Relaxed structures: YB2

In YB2, one Y atom in 8 was replaced by Na, Ti or Ta. All runs used one cell of 24 atoms, in which the atoms and the lattice relaxed.

YB2 (P6/mmm), relaxed in WC (GPAW):
{"group": "P6/mmm", "cell": {"a": 3.272, "c": 3.824}, "sites": [["B", "2d", "1/3", "2/3", 0.5], ["Y", "1a", 0, 0, 0]]}

YB2 (P6/mmm), relaxed in r2SCAN+D3(BJ)-ATM+SOC (our DFT code):
{"group": "P6/mmm", "cell": {"a": 3.29, "c": 3.855}, "sites": [["B", "2d", "1/3", "2/3", 0.5], ["Y", "1a", 0, 0, 0]]}

YB2 (P6/mmm), relaxed in mBEEF (VASP):
{"group": "P6/mmm", "cell": {"a": 3.289, "c": 3.859}, "sites": [["B", "2d", "1/3", "2/3", 0.5], ["Y", "1a", 0, 0, 0]]}

Na substituting for Y in YB2 (P6/mmm), 1 in 8, relaxed in r2SCAN (VASP):
{"group": "P6/mmm", "cell": {"a": 6.545, "c": 7.769}, "sites": [["B", "4h", "1/3", "2/3", 0.247], ["B", "12o", 0.1657, 0.3314, 0.2538], ["Na", "1a", 0, 0, 0], ["Y", "1b", 0, 0, 0.5], ["Y", "3f", 0, 0.5, 0], ["Y", "3g", 0, 0.5, 0.5]]}

Na substituting for Y in YB2 (P6/mmm), 1 in 8, relaxed in PBEsol (VASP):
{"group": "P6/mmm", "cell": {"a": 6.493, "c": 7.695}, "sites": [["B", "4h", "1/3", "2/3", 0.2475], ["B", "12o", 0.1661, 0.3322, 0.254], ["Na", "1a", 0, 0, 0], ["Y", "1b", 0, 0, 0.5], ["Y", "3f", 0, 0.5, 0], ["Y", "3g", 0, 0.5, 0.5]]}

Na substituting for Y in YB2 (P6/mmm), 1 in 8, relaxed in r2SCAN+D3(BJ)-ATM+SOC (our DFT code):
{"group": "P6/mmm", "cell": {"a": 6.526, "c": 7.748}, "sites": [["B", "4h", "1/3", "2/3", 0.2469], ["B", "12o", 0.1657, 0.3314, 0.2538], ["Na", "1a", 0, 0, 0], ["Y", "1b", 0, 0, 0.5], ["Y", "3f", 0, 0.5, 0], ["Y", "3g", 0, 0.5, 0.5]]}

Ti substituting for Y in YB2 (P6/mmm), 1 in 8, relaxed in r2SCAN (VASP):
{"group": "P6/mmm", "cell": {"a": 6.536, "c": 7.587}, "sites": [["B", "4h", "1/3", "2/3", 0.2461], ["B", "12o", 0.1623, 0.3246, 0.2428], ["Ti", "1a", 0, 0, 0], ["Y", "1b", 0, 0, 0.5], ["Y", "3f", 0, 0.5, 0], ["Y", "3g", 0, 0.5, 0.5]]}

Ti substituting for Y in YB2 (P6/mmm), 1 in 8, relaxed in PBEsol (VASP):
{"group": "P6/mmm", "cell": {"a": 6.488, "c": 7.497}, "sites": [["B", "4h", "1/3", "2/3", 0.2461], ["B", "12o", 0.1628, 0.3256, 0.2425], ["Ti", "1a", 0, 0, 0], ["Y", "1b", 0, 0, 0.5], ["Y", "3f", 0, 0.5, 0], ["Y", "3g", 0, 0.5, 0.5]]}

Ti substituting for Y in YB2 (P6/mmm), 1 in 8, relaxed in r2SCAN+D3(BJ)-ATM+SOC (our DFT code):
{"group": "P6/mmm", "cell": {"a": 6.517, "c": 7.565}, "sites": [["B", "4h", "1/3", "2/3", 0.2462], ["B", "12o", 0.1623, 0.3246, 0.2427], ["Ti", "1a", 0, 0, 0], ["Y", "1b", 0, 0, 0.5], ["Y", "3f", 0, 0.5, 0], ["Y", "3g", 0, 0.5, 0.5]]}

Ta substituting for Y in YB2 (P6/mmm), 1 in 8, relaxed in r2SCAN (VASP):
{"group": "P6/mmm", "cell": {"a": 6.535, "c": 7.562}, "sites": [["B", "4h", "1/3", "2/3", 0.2456], ["B", "12o", 0.1621, 0.3242, 0.2419], ["Ta", "1a", 0, 0, 0], ["Y", "1b", 0, 0, 0.5], ["Y", "3f", 0, 0.5, 0], ["Y", "3g", 0, 0.5, 0.5]]}

Ta substituting for Y in YB2 (P6/mmm), 1 in 8, relaxed in PBEsol (VASP):
{"group": "P6/mmm", "cell": {"a": 6.49, "c": 7.473}, "sites": [["B", "4h", "1/3", "2/3", 0.2456], ["B", "12o", 0.1626, 0.3252, 0.2416], ["Ta", "1a", 0, 0, 0], ["Y", "1b", 0, 0, 0.5], ["Y", "3f", 0, 0.5, 0], ["Y", "3g", 0, 0.5, 0.5]]}

Ta substituting for Y in YB2 (P6/mmm), 1 in 8, relaxed in WC (GPAW):
{"group": "P6/mmm", "cell": {"a": 6.487, "c": 7.48}, "sites": [["B", "4h", "1/3", "2/3", 0.2456], ["B", "12o", 0.1626, 0.3252, 0.2418], ["Ta", "1a", 0, 0, 0], ["Y", "1b", 0, 0, 0.5], ["Y", "3f", 0, 0.5, 0], ["Y", "3g", 0, 0.5, 0.5]]}

Ta substituting for Y in YB2 (P6/mmm), 1 in 8, relaxed in r2SCAN+D3(BJ)-ATM+SOC (our DFT code):
{"group": "P6/mmm", "cell": {"a": 6.516, "c": 7.54}, "sites": [["B", "4h", "1/3", "2/3", 0.2456], ["B", "12o", 0.1621, 0.3242, 0.2418], ["Ta", "1a", 0, 0, 0], ["Y", "1b", 0, 0, 0.5], ["Y", "3f", 0, 0.5, 0], ["Y", "3g", 0, 0.5, 0.5]]}

Ta substituting for Y in YB2 (P6/mmm), 1 in 8, relaxed in mBEEF (VASP):
{"group": "P6/mmm", "cell": {"a": 6.507, "c": 7.551}, "sites": [["B", "4h", "1/3", "2/3", 0.2455], ["B", "12o", 0.1618, 0.3236, 0.2419], ["Ta", "1a", 0, 0, 0], ["Y", "1b", 0, 0, 0.5], ["Y", "3f", 0, 0.5, 0], ["Y", "3g", 0, 0.5, 0.5]]}
